Relaxed structures: TaWS4

In TaWS4, every W atom was replaced by Nb, Mo or Sn. Each began in the structure of TaWS4, and the atoms and the lattice relaxed within its symmetry.

TaWS4 (P-3m1), relaxed in r2SCAN+D3(BJ) (VASP):
{"group": "P-3m1", "cell": {"a": 3.245, "c": 24.601}, "sites": [["S", "2d", "1/3", "2/3", 0.062], ["S", "2d", "1/3", "2/3", 0.1868], ["S", "2d", "1/3", "2/3", 0.5615], ["S", "2d", "1/3", "2/3", 0.6896], ["Ta", "2d", "1/3", "2/3", 0.3745], ["W", "2d", "1/3", "2/3", 0.8756]]}

TaWS4 (P-3m1), relaxed in optB88-vdW (CP2K):
{"group": "P-3m1", "cell": {"a": 3.261, "c": 24.684}, "sites": [["S", "2d", "1/3", "2/3", 0.0619], ["S", "2d", "1/3", "2/3", 0.1875], ["S", "2d", "1/3", "2/3", 0.5612], ["S", "2d", "1/3", "2/3", 0.6897], ["Ta", "2d", "1/3", "2/3", 0.3747], ["W", "2d", "1/3", "2/3", 0.8753]]}

TaNbS4 (P-3m1), relaxed in r2SCAN+D3(BJ) (VASP):
{"group": "P-3m1", "cell": {"a": 3.326, "c": 24.472}, "sites": [["Nb", "2d", "1/3", "2/3", 0.8755], ["S", "2d", "1/3", "2/3", 0.0611], ["S", "2d", "1/3", "2/3", 0.188], ["S", "2d", "1/3", "2/3", 0.5621], ["S", "2d", "1/3", "2/3", 0.6888], ["Ta", "2d", "1/3", "2/3", 0.3745]]}

TaNbS4 (P-3m1), relaxed in PBE+D3(BJ) (VASP):
{"group": "P-3m1", "cell": {"a": 3.301, "c": 23.959}, "sites": [["Nb", "2d", "1/3", "2/3", 0.8755], ["S", "2d", "1/3", "2/3", 0.0593], ["S", "2d", "1/3", "2/3", 0.1898], ["S", "2d", "1/3", "2/3", 0.56], ["S", "2d", "1/3", "2/3", 0.6908], ["Ta", "2d", "1/3", "2/3", 0.3745]]}

TaNbS4 (P-3m1), relaxed in optB88-vdW (CP2K):
{"group": "P-3m1", "cell": {"a": 3.339, "c": 24.502}, "sites": [["Nb", "2d", "1/3", "2/3", 0.8753], ["S", "2d", "1/3", "2/3", 0.0606], ["S", "2d", "1/3", "2/3", 0.1889], ["S", "2d", "1/3", "2/3", 0.5615], ["S", "2d", "1/3", "2/3", 0.6891], ["Ta", "2d", "1/3", "2/3", 0.3747]]}

TaMoS4 (P-3m1), relaxed in r2SCAN+D3(BJ) (VASP):
{"group": "P-3m1", "cell": {"a": 3.248, "c": 24.524}, "sites": [["Mo", "2d", "1/3", "2/3", 0.8761], ["S", "2d", "1/3", "2/3", 0.0617], ["S", "2d", "1/3", "2/3", 0.1863], ["S", "2d", "1/3", "2/3", 0.5617], ["S", "2d", "1/3", "2/3", 0.6902], ["Ta", "2d", "1/3", "2/3", 0.3741]]}

TaMoS4 (P-3m1), relaxed in optB88-vdW (CP2K):
{"group": "P-3m1", "cell": {"a": 3.266, "c": 24.589}, "sites": [["Mo", "2d", "1/3", "2/3", 0.8759], ["S", "2d", "1/3", "2/3", 0.0612], ["S", "2d", "1/3", "2/3", 0.1871], ["S", "2d", "1/3", "2/3", 0.5614], ["S", "2d", "1/3", "2/3", 0.6903], ["Ta", "2d", "1/3", "2/3", 0.3743]]}

TaSnS4 (P-3m1), unstable to distortion according to a learned potential, relaxed in r2SCAN+D3(BJ) (VASP) (doubtful):
{"group": "P-3m1", "cell": {"a": 3.442, "c": 24.564}, "sites": [["S", "2d", "1/3", "2/3", 0.0609], ["S", "2d", "1/3", "2/3", 0.1925], ["S", "2d", "1/3", "2/3", 0.5621], ["S", "2d", "1/3", "2/3", 0.6856], ["Sn", "2d", "1/3", "2/3", 0.8733], ["Ta", "2d", "1/3", "2/3", 0.3762]]}

TaSnS4 (P-3m1), unstable to distortion according to a learned potential, relaxed in PBE+D3(BJ) (VASP):
{"group": "P-3m1", "cell": {"a": 3.433, "c": 23.921}, "sites": [["S", "2d", "1/3", "2/3", 0.0576], ["S", "2d", "1/3", "2/3", 0.1944], ["S", "2d", "1/3", "2/3", 0.5605], ["S", "2d", "1/3", "2/3", 0.6881], ["Sn", "2d", "1/3", "2/3", 0.874], ["Ta", "2d", "1/3", "2/3", 0.3757]]}

TaSnS4 (P-3m1), unstable to distortion according to a learned potential, relaxed in optB88-vdW (CP2K):
{"group": "P-3m1", "cell": {"a": 3.486, "c": 24.351}, "sites": [["S", "2d", "1/3", "2/3", 0.0584], ["S", "2d", "1/3", "2/3", 0.1946], ["S", "2d", "1/3", "2/3", 0.5614], ["S", "2d", "1/3", "2/3", 0.6863], ["Sn", "2d", "1/3", "2/3", 0.8735], ["Ta", "2d", "1/3", "2/3", 0.3762]]}
